Relaxed structures: Zn4SSe3

Hydrostatic pressure was applied to Zn4SSe3. The atoms and the lattice relaxed at each pressure.

Zn4SSe3 (P3m1), at 1.5 GPa, relaxed in HSE06:
{"group": "P3m1", "cell": {"a": 3.948, "c": 12.962}, "sites": [["S", "1a", 0, 0, 0.9384], ["Se", "1a", 0, 0, 0.4369], ["Se", "1c", "2/3", "1/3", 0.1821], ["Se", "1c", "2/3", "1/3", 0.6917], ["Zn", "1a", 0, 0, 0.2478], ["Zn", "1a", 0, 0, 0.7581], ["Zn", "1c", "2/3", "1/3", 0.5027], ["Zn", "1c", "2/3", "1/3", 0.9924]]}

Zn4SSe3 (P3m1), at 1.5 GPa, relaxed in PBEsol:
{"group": "P3m1", "cell": {"a": 3.899, "c": 12.825}, "sites": [["S", "1a", 0, 0, 0.9385], ["Se", "1a", 0, 0, 0.4367], ["Se", "1c", "2/3", "1/3", 0.1817], ["Se", "1c", "2/3", "1/3", 0.6916], ["Zn", "1a", 0, 0, 0.248], ["Zn", "1a", 0, 0, 0.7585], ["Zn", "1c", "2/3", "1/3", 0.5029], ["Zn", "1c", "2/3", "1/3", 0.9921]]}

Zn4SSe3 (P3m1), at 1.5 GPa, relaxed in r2SCAN:
{"group": "P3m1", "cell": {"a": 3.923, "c": 12.899}, "sites": [["S", "1a", 0, 0, 0.9383], ["Se", "1a", 0, 0, 0.4368], ["Se", "1c", "2/3", "1/3", 0.1819], ["Se", "1c", "2/3", "1/3", 0.6916], ["Zn", "1a", 0, 0, 0.248], ["Zn", "1a", 0, 0, 0.7583], ["Zn", "1c", "2/3", "1/3", 0.5028], ["Zn", "1c", "2/3", "1/3", 0.9924]]}

Zn4SSe3 (P3m1), at 3 GPa, relaxed in HSE06:
{"group": "P3m1", "cell": {"a": 3.921, "c": 12.881}, "sites": [["S", "1a", 0, 0, 0.9385], ["Se", "1a", 0, 0, 0.4368], ["Se", "1c", "2/3", "1/3", 0.1819], ["Se", "1c", "2/3", "1/3", 0.6916], ["Zn", "1a", 0, 0, 0.2479], ["Zn", "1a", 0, 0, 0.7582], ["Zn", "1c", "2/3", "1/3", 0.5028], ["Zn", "1c", "2/3", "1/3", 0.9923]]}

Zn4SSe3 (P3m1), at 3 GPa, relaxed in PBEsol:
{"group": "P3m1", "cell": {"a": 3.873, "c": 12.749}, "sites": [["S", "1a", 0, 0, 0.9386], ["Se", "1a", 0, 0, 0.4366], ["Se", "1c", "2/3", "1/3", 0.1815], ["Se", "1c", "2/3", "1/3", 0.6915], ["Zn", "1a", 0, 0, 0.248], ["Zn", "1a", 0, 0, 0.7587], ["Zn", "1c", "2/3", "1/3", 0.503], ["Zn", "1c", "2/3", "1/3", 0.992]]}

Zn4SSe3 (P3m1), at 3 GPa, relaxed in r2SCAN:
{"group": "P3m1", "cell": {"a": 3.896, "c": 12.822}, "sites": [["S", "1a", 0, 0, 0.9384], ["Se", "1a", 0, 0, 0.4367], ["Se", "1c", "2/3", "1/3", 0.1818], ["Se", "1c", "2/3", "1/3", 0.6915], ["Zn", "1a", 0, 0, 0.2481], ["Zn", "1a", 0, 0, 0.7584], ["Zn", "1c", "2/3", "1/3", 0.5029], ["Zn", "1c", "2/3", "1/3", 0.9923]]}

Zn4SSe3 (P3m1), at 4.5 GPa, relaxed in HSE06:
{"group": "P3m1", "cell": {"a": 3.895, "c": 12.807}, "sites": [["S", "1a", 0, 0, 0.9386], ["Se", "1a", 0, 0, 0.4367], ["Se", "1c", "2/3", "1/3", 0.1817], ["Se", "1c", "2/3", "1/3", 0.6915], ["Zn", "1a", 0, 0, 0.248], ["Zn", "1a", 0, 0, 0.7584], ["Zn", "1c", "2/3", "1/3", 0.5028], ["Zn", "1c", "2/3", "1/3", 0.9922]]}

Zn4SSe3 (P3m1), at 4.5 GPa, relaxed in PBEsol:
{"group": "P3m1", "cell": {"a": 3.849, "c": 12.681}, "sites": [["S", "1a", 0, 0, 0.9387], ["Se", "1a", 0, 0, 0.4365], ["Se", "1c", "2/3", "1/3", 0.1814], ["Se", "1c", "2/3", "1/3", 0.6914], ["Zn", "1a", 0, 0, 0.2481], ["Zn", "1a", 0, 0, 0.7589], ["Zn", "1c", "2/3", "1/3", 0.5031], ["Zn", "1c", "2/3", "1/3", 0.992]]}

Zn4SSe3 (P3m1), at 4.5 GPa, relaxed in r2SCAN:
{"group": "P3m1", "cell": {"a": 3.872, "c": 12.753}, "sites": [["S", "1a", 0, 0, 0.9385], ["Se", "1a", 0, 0, 0.4365], ["Se", "1c", "2/3", "1/3", 0.1816], ["Se", "1c", "2/3", "1/3", 0.6914], ["Zn", "1a", 0, 0, 0.2481], ["Zn", "1a", 0, 0, 0.7586], ["Zn", "1c", "2/3", "1/3", 0.503], ["Zn", "1c", "2/3", "1/3", 0.9923]]}

Zn4SSe3 (P3m1), at 6 GPa, relaxed in HSE06:
{"group": "P3m1", "cell": {"a": 3.872, "c": 12.74}, "sites": [["S", "1a", 0, 0, 0.9387], ["Se", "1a", 0, 0, 0.4366], ["Se", "1c", "2/3", "1/3", 0.1816], ["Se", "1c", "2/3", "1/3", 0.6915], ["Zn", "1a", 0, 0, 0.248], ["Zn", "1a", 0, 0, 0.7585], ["Zn", "1c", "2/3", "1/3", 0.5029], ["Zn", "1c", "2/3", "1/3", 0.9922]]}

Zn4SSe3 (P3m1), at 6 GPa, relaxed in PBEsol:
{"group": "P3m1", "cell": {"a": 3.826, "c": 12.618}, "sites": [["S", "1a", 0, 0, 0.9388], ["Se", "1a", 0, 0, 0.4363], ["Se", "1c", "2/3", "1/3", 0.1812], ["Se", "1c", "2/3", "1/3", 0.6914], ["Zn", "1a", 0, 0, 0.2482], ["Zn", "1a", 0, 0, 0.759], ["Zn", "1c", "2/3", "1/3", 0.5032], ["Zn", "1c", "2/3", "1/3", 0.9919]]}

Zn4SSe3 (P3m1), at 6 GPa, relaxed in r2SCAN:
{"group": "P3m1", "cell": {"a": 3.849, "c": 12.689}, "sites": [["S", "1a", 0, 0, 0.9386], ["Se", "1a", 0, 0, 0.4364], ["Se", "1c", "2/3", "1/3", 0.1814], ["Se", "1c", "2/3", "1/3", 0.6913], ["Zn", "1a", 0, 0, 0.2482], ["Zn", "1a", 0, 0, 0.7587], ["Zn", "1c", "2/3", "1/3", 0.5031], ["Zn", "1c", "2/3", "1/3", 0.9922]]}
